Relaxed structures: PdNi7

One point defect at a time was put into PdNi7: Ni vacancy (next to 12 Ni); Pd-on-Ni antisite (next to 12 Ni); Ni-on-Pd antisite. The perfect cell has 32 atoms. Its lattice was held, and the atoms relaxed.

PdNi7 (Fm-3m), spin-polarized, relaxed in r2SCAN:
{"group": "Fm-3m", "cell": {"a": 7.105}, "sites": [["Ni", "4a", 0, 0, 0], ["Ni", "24d", 0, 0.25, 0.25], ["Pd", "4b", 0, 0, 0.5]]}

A neutral Ni vacancy (next to 12 Ni) in PdNi7 (Fm-3m), 32-atom cell, spin-polarized, relaxed in r2SCAN:
{"group": "Pm-3m", "cell": {"a": 7.105}, "sites": [["Ni", "3c", 0, 0.5, 0.5], ["Ni", "12i", 0, 0.2488, 0.2488], ["Ni", "12j", 0.2498, 0.2498, 0.5], ["Pd", "1b", 0.5, 0.5, 0.5], ["Pd", "3d", 0, 0, 0.5]]}

A neutral Ni vacancy (next to 12 Ni) in PdNi7 (Fm-3m), 32-atom cell, spin-polarized, relaxed in PBEsol:
{"group": "Pm-3m", "cell": {"a": 7.057}, "sites": [["Ni", "3c", 0, 0.5, 0.5], ["Ni", "12i", 0, 0.2486, 0.2486], ["Ni", "12j", 0.2497, 0.2497, 0.5], ["Pd", "1b", 0.5, 0.5, 0.5], ["Pd", "3d", 0, 0, 0.5]]}

A neutral Pd-on-Ni antisite (next to 12 Ni) in PdNi7 (Fm-3m), 32-atom cell, spin-polarized, relaxed in r2SCAN:
{"group": "Pm-3m", "cell": {"a": 7.105}, "sites": [["Ni", "3c", 0, 0.5, 0.5], ["Ni", "12i", 0, 0.2549, 0.2549], ["Ni", "12j", 0.2506, 0.2506, 0.5], ["Pd", "1a", 0, 0, 0], ["Pd", "1b", 0.5, 0.5, 0.5], ["Pd", "3d", 0, 0, 0.5]]}

A neutral Pd-on-Ni antisite (next to 12 Ni) in PdNi7 (Fm-3m), 32-atom cell, spin-polarized, relaxed in PBEsol:
{"group": "Pm-3m", "cell": {"a": 7.057}, "sites": [["Ni", "3c", 0, 0.5, 0.5], ["Ni", "12i", 0, 0.2547, 0.2547], ["Ni", "12j", 0.2506, 0.2506, 0.5], ["Pd", "1a", 0, 0, 0], ["Pd", "1b", 0.5, 0.5, 0.5], ["Pd", "3d", 0, 0, 0.5]]}

A neutral Ni-on-Pd antisite in PdNi7 (Fm-3m), 32-atom cell, spin-polarized, relaxed in r2SCAN:
{"group": "Pm-3m", "cell": {"a": 7.105}, "sites": [["Ni", "1a", 0, 0, 0], ["Ni", "1b", 0.5, 0.5, 0.5], ["Ni", "3c", 0, 0.5, 0.5], ["Ni", "12i", 0, 0.2507, 0.2507], ["Ni", "12j", 0.2544, 0.2544, 0.5], ["Pd", "3d", 0, 0, 0.5]]}

A neutral Ni-on-Pd antisite in PdNi7 (Fm-3m), 32-atom cell, spin-polarized, relaxed in PBEsol:
{"group": "Pm-3m", "cell": {"a": 7.057}, "sites": [["Ni", "1a", 0, 0, 0], ["Ni", "1b", 0.5, 0.5, 0.5], ["Ni", "3c", 0, 0.5, 0.5], ["Ni", "12i", 0, 0.2508, 0.2508], ["Ni", "12j", 0.2542, 0.2542, 0.5], ["Pd", "3d", 0, 0, 0.5]]}
